Relaxed structures: MgCd2ZnSe4

In MgCd2ZnSe4, every Cd atom was replaced by Be, Sn, Hg or Pb. Each began in the structure of MgCd2ZnSe4, and the atoms and the lattice relaxed within its symmetry.

MgCd2ZnSe4 (P-42m), relaxed in LDA (SIESTA):
{"group": "P-42m", "cell": {"a": 5.906, "c": 5.888}, "sites": [["Cd", "2f", 0, 0.5, 0.5], ["Mg", "1d", 0.5, 0.5, 0], ["Se", "4n", 0.2426, 0.2426, 0.2347], ["Zn", "1a", 0, 0, 0]]}

MgBe2ZnSe4 (P-42m), relaxed in PBEsol (our DFT code):
{"group": "P-42m", "cell": {"a": 5.401, "c": 5.579}, "sites": [["Be", "2f", 0, 0.5, 0.5], ["Mg", "1d", 0.5, 0.5, 0], ["Se", "4n", 0.2445, 0.2445, 0.2824], ["Zn", "1a", 0, 0, 0]]}

MgBe2ZnSe4 (P-42m), relaxed in HSE06 (our DFT code):
{"group": "P-42m", "cell": {"a": 5.43, "c": 5.612}, "sites": [["Be", "2f", 0, 0.5, 0.5], ["Mg", "1d", 0.5, 0.5, 0], ["Se", "4n", 0.2457, 0.2457, 0.2824], ["Zn", "1a", 0, 0, 0]]}

MgBe2ZnSe4 (P-42m), relaxed in HSEsol (VASP):
{"group": "P-42m", "cell": {"a": 5.387, "c": 5.565}, "sites": [["Be", "2f", 0, 0.5, 0.5], ["Mg", "1d", 0.5, 0.5, 0], ["Se", "4n", 0.2451, 0.2451, 0.2819], ["Zn", "1a", 0, 0, 0]]}

MgSn2ZnSe4 (P-42m), unstable to distortion according to a learned potential, relaxed in PBEsol (our DFT code):
{"group": "P-42m", "cell": {"a": 6.038, "c": 6.591}, "sites": [["Mg", "1d", 0.5, 0.5, 0], ["Se", "4n", 0.241, 0.241, 0.2068], ["Sn", "2f", 0, 0.5, 0.5], ["Zn", "1a", 0, 0, 0]]}

MgSn2ZnSe4 (P-42m), unstable to distortion according to a learned potential, relaxed in HSE06 (our DFT code):
{"group": "P-42m", "cell": {"a": 6.117, "c": 6.615}, "sites": [["Mg", "1d", 0.5, 0.5, 0], ["Se", "4n", 0.2431, 0.2431, 0.2068], ["Sn", "2f", 0, 0.5, 0.5], ["Zn", "1a", 0, 0, 0]]}

MgSn2ZnSe4 (P-42m), unstable to distortion according to a learned potential, relaxed in HSEsol (VASP):
{"group": "P-42m", "cell": {"a": 6.024, "c": 6.592}, "sites": [["Mg", "1d", 0.5, 0.5, 0], ["Se", "4n", 0.2422, 0.2422, 0.2067], ["Sn", "2f", 0, 0.5, 0.5], ["Zn", "1a", 0, 0, 0]]}

MgHg2ZnSe4 (P-42m), relaxed in PBEsol (our DFT code):
{"group": "P-42m", "cell": {"a": 5.978, "c": 5.91}, "sites": [["Hg", "2f", 0, 0.5, 0.5], ["Mg", "1d", 0.5, 0.5, 0], ["Se", "4n", 0.2415, 0.2415, 0.2304], ["Zn", "1a", 0, 0, 0]]}

MgHg2ZnSe4 (P-42m), relaxed in HSE06 (our DFT code):
{"group": "P-42m", "cell": {"a": 6.013, "c": 5.971}, "sites": [["Hg", "2f", 0, 0.5, 0.5], ["Mg", "1d", 0.5, 0.5, 0], ["Se", "4n", 0.2433, 0.2433, 0.2311], ["Zn", "1a", 0, 0, 0]]}

MgHg2ZnSe4 (P-42m), relaxed in HSEsol (VASP):
{"group": "P-42m", "cell": {"a": 5.955, "c": 5.891}, "sites": [["Hg", "2f", 0, 0.5, 0.5], ["Mg", "1d", 0.5, 0.5, 0], ["Se", "4n", 0.2426, 0.2426, 0.231], ["Zn", "1a", 0, 0, 0]]}

MgPb2ZnSe4 (P-42m), unstable to distortion according to a learned potential, relaxed in PBEsol (our DFT code):
{"group": "P-42m", "cell": {"a": 6.12, "c": 6.577}, "sites": [["Mg", "1d", 0.5, 0.5, 0], ["Pb", "2f", 0, 0.5, 0.5], ["Se", "4n", 0.2415, 0.2415, 0.2013], ["Zn", "1a", 0, 0, 0]]}

MgPb2ZnSe4 (P-42m), unstable to distortion according to a learned potential, relaxed in HSE06 (our DFT code):
{"group": "P-42m", "cell": {"a": 6.189, "c": 6.618}, "sites": [["Mg", "1d", 0.5, 0.5, 0], ["Pb", "2f", 0, 0.5, 0.5], ["Se", "4n", 0.2434, 0.2434, 0.2019], ["Zn", "1a", 0, 0, 0]]}

MgPb2ZnSe4 (P-42m), unstable to distortion according to a learned potential, relaxed in HSEsol (VASP):
{"group": "P-42m", "cell": {"a": 6.101, "c": 6.579}, "sites": [["Mg", "1d", 0.5, 0.5, 0], ["Pb", "2f", 0, 0.5, 0.5], ["Se", "4n", 0.2425, 0.2425, 0.2018], ["Zn", "1a", 0, 0, 0]]}

MgPb2ZnSe4 (P-42m), unstable to distortion according to a learned potential, relaxed in LDA (SIESTA):
{"group": "P-42m", "cell": {"a": 6.097, "c": 6.569}, "sites": [["Mg", "1d", 0.5, 0.5, 0], ["Pb", "2f", 0, 0.5, 0.5], ["Se", "4n", 0.2421, 0.2421, 0.2017], ["Zn", "1a", 0, 0, 0]]}

MgPb2ZnSe4 (P-42m), held on the lattice of MgCd2ZnSe4, relaxed in r2SCAN (our DFT code):
{"group": "P-42m", "cell": {"a": 5.967, "c": 5.97}, "sites": [["Mg", "1d", 0.5, 0.5, 0], ["Pb", "2f", 0, 0.5, 0.5], ["Se", "4n", 0.2438, 0.2438, 0.1931], ["Zn", "1a", 0, 0, 0]]}

MgPb2ZnSe4 (P-42m), held on the lattice of MgCd2ZnSe4, relaxed in PBEsol (our DFT code):
{"group": "P-42m", "cell": {"a": 5.939, "c": 5.916}, "sites": [["Mg", "1d", 0.5, 0.5, 0], ["Pb", "2f", 0, 0.5, 0.5], ["Se", "4n", 0.2432, 0.2432, 0.1935], ["Zn", "1a", 0, 0, 0]]}

MgPb2ZnSe4 (P-42m), held on the lattice of MgCd2ZnSe4, relaxed in HSE06 (our DFT code):
{"group": "P-42m", "cell": {"a": 5.985, "c": 5.982}, "sites": [["Mg", "1d", 0.5, 0.5, 0], ["Pb", "2f", 0, 0.5, 0.5], ["Se", "4n", 0.2445, 0.2445, 0.1945], ["Zn", "1a", 0, 0, 0]]}

MgPb2ZnSe4 (P-42m), held on the lattice of MgCd2ZnSe4, relaxed in HSEsol (VASP):
{"group": "P-42m", "cell": {"a": 5.923, "c": 5.906}, "sites": [["Mg", "1d", 0.5, 0.5, 0], ["Pb", "2f", 0, 0.5, 0.5], ["Se", "4n", 0.2441, 0.2441, 0.194], ["Zn", "1a", 0, 0, 0]]}
